Relaxed structures: Mn2N

A uniaxial stress strained Mn2N along [001]. Positive strain is tensile. The atoms and the rest of the lattice relaxed, so that the only stress is the imposed one.

Mn2N (Pbcn), spin-polarized, relaxed in PBE (Quantum ESPRESSO):
{"group": "Pbcn", "cell": {"a": 4.387, "b": 5.543, "c": 4.816}, "sites": [["Mn", "8d", 0.2495, 0.3783, 0.4168], ["N", "4c", 0, 0.3665, 0.75]]}

Mn2N (Pbcn), -1.2% uniaxial strain along [001], spin-polarized, relaxed in PBE (Quantum ESPRESSO):
{"group": "Pbcn", "cell": {"a": 4.402, "b": 5.56, "c": 4.759}, "sites": [["Mn", "8d", 0.2498, 0.3782, 0.4163], ["N", "4c", 0, 0.3663, 0.75]]}

Mn2N (Pbcn), +1.2% uniaxial strain along [001], spin-polarized, relaxed in PBE (Quantum ESPRESSO):
{"group": "Pbcn", "cell": {"a": 4.373, "b": 5.526, "c": 4.874}, "sites": [["Mn", "8d", 0.2492, 0.3785, 0.4171], ["N", "4c", 0, 0.3667, 0.75]]}

Mn2N (Pbcn), +2.4% uniaxial strain along [001], spin-polarized, relaxed in PBE (Quantum ESPRESSO):
{"group": "Pbcn", "cell": {"a": 4.359, "b": 5.508, "c": 4.932}, "sites": [["Mn", "8d", 0.2489, 0.3786, 0.4174], ["N", "4c", 0, 0.367, 0.75]]}

Mn2N (Pbcn), +2.4% uniaxial strain along [001], other dimensions held, spin-polarized, relaxed in PBE (Quantum ESPRESSO):
{"group": "Pbcn", "cell": {"a": 4.387, "b": 5.543, "c": 4.932}, "sites": [["Mn", "8d", 0.2484, 0.3783, 0.4171], ["N", "4c", 0, 0.3666, 0.75]]}
